Relaxed structures: PdAu3In2

Films of PdAu3In2 with (100) faces were cut to different thicknesses. Each has the bulk's composition, and bare surfaces. Indices refer to the conventional cell of the ordered crystal (C2/m). The in-plane lattice was held at the bulk's, and all atoms relaxed.

The (100) surface of PdAu3In2 (C2/m), 5.9 Å film, relaxed in PBEsol:
12
Lattice="3.767 0 0 0 9.6455 0 0 0 18.0527" pbc="T T F"
In 1.884 9.425 6.425
Au 0 5.025 6.687
Pd 1.884 6.833 7.597
Au 0 1.387 7.821
Au 1.884 3.435 7.919
In 0 8.437 8.731
In 0 5.477 9.321
Au 1.884 0.834 10.134
Au 0 2.881 10.232
Pd 1.884 7.081 10.455
Au 0 8.889 11.366
In 1.884 4.488 11.628

The (100) surface of PdAu3In2 (C2/m), 11.9 Å film, relaxed in PBEsol:
24
Lattice="3.767 0 0 0 9.6455 0 0 0 23.9787" pbc="T T F"
In 1.884 9.381 6.348
Au 0 5.097 6.636
Au 0 1.423 7.606
Pd 1.884 6.889 7.599
Au 1.884 3.461 7.843
In 0 8.481 8.823
In 0 5.475 9.253
Au 1.884 0.729 9.773
Au 0 2.819 10.155
Pd 1.884 7.139 10.48
In 1.884 4.469 11.487
Au 0 9.353 11.628
Au 1.884 1.872 12.35
In 0 6.756 12.491
Pd 0 4.086 13.499
Au 1.884 8.405 13.823
Au 0 0.851 14.206
In 1.884 5.749 14.726
In 1.884 2.744 15.156
Au 0 7.764 16.136
Au 1.884 0.156 16.373
Pd 0 4.336 16.38
Au 1.884 6.128 17.342
In 0 1.844 17.631

The (100) surface of PdAu3In2 (C2/m), 17.8 Å film, relaxed in PBEsol:
36
Lattice="3.767 0 0 0 9.6455 0 0 0 29.9047" pbc="T T F"
In 1.884 9.331 6.343
Au 0 5.035 6.61
Au 0 1.386 7.57
Pd 1.884 6.833 7.567
Au 1.884 3.411 7.841
In 0 8.431 8.779
In 0 5.417 9.231
Au 1.884 0.713 9.715
Au 0 2.773 10.154
Pd 1.884 7.095 10.438
In 1.884 4.407 11.492
Au 0 9.333 11.544
Au 1.884 1.784 12.346
In 0 6.69 12.429
Pd 0 4.149 13.508
Au 1.884 8.436 13.539
Au 0 0.802 14.267
In 1.884 5.78 14.865
In 1.884 2.756 15.04
Au 0 7.734 15.638
Au 1.884 0.1 16.366
Pd 0 4.388 16.396
In 0 1.846 17.475
Au 1.884 6.753 17.559
In 1.884 4.129 18.413
Au 0 8.849 18.361
Pd 1.884 1.442 19.467
Au 0 5.764 19.751
Au 1.884 7.823 20.19
In 0 3.12 20.674
In 0 0.105 21.125
Au 1.884 5.125 22.064
Pd 1.884 1.704 22.338
Au 0 7.15 22.334
Au 0 3.501 23.294
In 1.884 8.851 23.562
